Crystal record: CuInBi (P63mc)

This crystal was derived from AuInBi (P63mc) by replacing Au by Cu.

Method
The geometry is from r2SCAN (our DFT code, 500 eV cutoff) under symmetry constraints. Values from the hybrid HSE06 (our DFT code), PBEsol (our DFT code) and the machine-learned potential PET-OMat-S follow a separate relaxation.

Computing times, on virtual CPUs of a shared AMD EPYC server
Method | k-points | One run
r2SCAN (our DFT code) | 10×10×5 | 50 s on 1 CPU
PBEsol (our DFT code) | 10×10×5 | 30 s on 1 CPU
r2SCAN+rVV10 (our DFT code) | 10×10×5 | 34 s on 1 CPU
MS-B86bl (VASP) | 10×10×5 | not given
HSE06 (our DFT code) | 8×8×4 | 53 s on 6 CPUs
PET-OMat-S | n/a | under 1 s on 1 CPU
One run is the wall time to compute the 6-atom cell from scratch, at fixed geometry with those k-points, plus any analysis of its bands, orbitals and charges, which differs between methods.

HSE06 tends to make a metal's bands too wide and its moments too large, so a GGA is often nearer to measurement. The density of states is a broadened average over interpolated bands, and can be 20% or more from the value at the Fermi level itself.

Properties
Property | Method and value
Formation energy (eV/atom) | r2SCAN gives 0.114, HSE06 gives 0.073, PBEsol gives 0.111, PET-OMat-S gives 0.100
Volume per atom (Å³) | r2SCAN gives 23.86, HSE06 gives 24.07, PBEsol gives 23.24, PET-OMat-S gives 24.75
Bulk modulus (GPa) | HSE06 gives 55, PBEsol gives 63, PET-OMat-S gives 51
Density of states at E_F (states/eV per atom) | r2SCAN gives 0.44, HSE06 gives 0.37, PBEsol gives 0.46
Shear modulus (GPa) | HSE06 gives 18, PET-OMat-S gives 14
Debye temperature from elasticity (K) | HSE06 gives 163, PET-OMat-S gives 147

It has no band gap in r2SCAN, and the states at the Fermi level are mainly Bi p and In p. It has none in HSE06 either.

Stability
At 0 K, r2SCAN finds no imaginary vibration at the zone centre. In r2SCAN it is unstable against its elements.

Structure
{"space_group": "P63mc (No. 186)", "abc_angstrom": [4.429, 4.429, 8.429], "angles": [90, 90, 120], "sites": [["In", "2a", 0, 0, 0.1098], ["Cu", "2b", 0.3333, 0.6667, 0.0061], ["Bi", "2b", 0.3333, 0.6667, 0.3593]]}